Relaxed structures: Zn2SSe

In Zn2SSe, every Zn atom was replaced by Mg or Cd. Each began in the structure of Zn2SSe, and the atoms and the lattice relaxed within its symmetry.

Mg2SSe (Pmn21), relaxed in PBE (VASP):
{"group": "Pmn2_1", "cell": {"a": 4.129, "b": 8.278, "c": 5.826}, "sites": [["Mg", "2a", 0, 0.366, 0.987], ["Mg", "2a", 0, 0.8843, 0.0122], ["S", "2a", 0, 0.1191, 0.7496], ["Se", "2a", 0, 0.6308, 0.7512]]}
